Orthorhombic Cr2ZrTiN4 from first principles

The starting structure is that of ZrN (Fm-3m), with 1/2 of the Zr replaced by Cr and 1/4 of the Zr replaced by Ti in one ordered arrangement.

Method
VASP relaxed the cell in PBEsol, with PBE PAW potentials (N, Ti_sv, Cr_pv, Zr_sv), a 520 eV cutoff, Gaussian smearing of 0.1 eV. A copy was also relaxed with the machine-learned potential MACE-MPA-0.

Computing times, on virtual CPUs of a shared server
Method | k-points | One run
PBEsol (VASP) | 12×9×6 | 3.5 min on 4 CPUs
rSCAN (VASP) | 12×9×6 | 7 min on 6 CPUs
MACE-MPA-0 | n/a | under 1 s on 1 CPU
One run is the wall time to compute the 8-atom cell from scratch, at fixed geometry with those k-points, plus any analysis of its bands, orbitals and charges, which differs between methods.

Bulk Cr2ZrTiN4 was computed with parallel spins. At its relaxed geometry under PBEsol, the lower of two antiparallel starts ends about 95 meV per magnetic atom higher, and no other order was tried.

Structure
The crystal is orthorhombic (Pmm2). Its primitive cell in JSON:
{"lattice_angstrom": [[0.0, 0.0, 3.0495], [4.272, 0.0, 0.0], [0.0, 5.8699, 0.0]], "species": ["N", "N", "N", "N", "Ti", "Cr", "Cr", "Zr"], "fractional": [[0.0, 0.0, 0.9696], [0.0, 0.0, 0.5088], [0.5, 0.5, 0.7682], [0.5, 0.5, 0.2573], [0.0, 0.5, 0.5243], [0.0, 0.5, 0.9959], [0.5, 0.0, 0.739], [0.5, 0.0, 0.2367]]}

Stability
At 0 K, MACE-MPA-0 finds no imaginary vibration in a supercell of 32 atoms.

Properties
Formation energy (eV/atom): PBEsol gives −1.234, MACE-MPA-0 gives −1.063
Spin moment per atom (μB): PBEsol gives 0.53
Volume per atom (Å³): PBEsol gives 9.56, MACE-MPA-0 gives 9.68
Bulk modulus (GPa): MACE-MPA-0 gives 210

It has no band gap in PBEsol, and the states at the Fermi level are mainly Cr d and Ti d.